Ta5Pt (C2/m)

The starting structure is a calculated one from the Alexandria database (agm003204093).

Structure relaxed by r2SCAN in a DFT program. Relaxed separately: the hybrid HSE06, PBEsol and the machine-learned potential SevenNet-0.

Computing times, on virtual CPUs of a shared AMD EPYC server
Method | k-points | One run
r2SCAN | 12×12×7 | 2.4 min on 1 CPU
PBEsol | 12×12×7 | 95 s on 1 CPU
r2SCAN+D3(BJ) | 12×12×7 | 87 s on 1 CPU
HSE06 | 10×10×6 | 65 s on 8 CPUs
SevenNet-0 | n/a | under 1 s on 1 CPU
One run is the wall time to compute the 6-atom cell from scratch, at fixed geometry with those k-points, plus any analysis of its bands, orbitals and charges, which differs between methods.

HSE06 tends to make a metal's bands too wide and its moments too large, so a GGA is often nearer to measurement. The density of states is a broadened average over interpolated bands, and can be 20% or more from the value at the Fermi level itself.

Formation energy (eV/atom): r2SCAN gives −0.292, HSE06 gives −0.344, PBEsol gives −0.268, SevenNet-0 gives −0.280
Volume per atom (Å³): r2SCAN gives 17.45, HSE06 gives 17.45, PBEsol gives 17.14, SevenNet-0 gives 17.84
Bulk modulus (GPa): HSE06 gives 229, PBEsol gives 230, SevenNet-0 gives 209
Density of states at E_F (states/eV per atom): r2SCAN gives 0.60, HSE06 gives 0.49, PBEsol gives 0.66
Shear modulus (GPa): HSE06 gives 87, PBEsol gives 82, SevenNet-0 gives 21
Debye temperature from elasticity (K): HSE06 gives 288, PBEsol gives 279, SevenNet-0 gives 143
Highest phonon at Γ (cm⁻¹): r2SCAN gives 188, HSE06 gives 191, PBEsol gives 186, SevenNet-0 gives 133

It has no band gap in r2SCAN, and the states at the Fermi level are mainly Ta d. It has none in HSE06 either.

At 0 K, r2SCAN finds no imaginary vibration at the zone centre.

The crystal is monoclinic (C2/m). Its primitive cell in JSON:
{"lattice_angstrom": [[-1.6861, -1.64, 4.8532], [1.6861, -1.64, 4.8532], [0.0, 6.4013, -0.0093]], "species": ["Ta", "Ta", "Ta", "Ta", "Ta", "Pt"], "fractional": [[0.0, 0.0, 0.0], [0.3319, 0.3319, 0.6677], [0.6681, 0.6681, 0.3323], [0.335, 0.335, 0.166], [0.665, 0.665, 0.834], [0.0, 0.0, 0.5]]}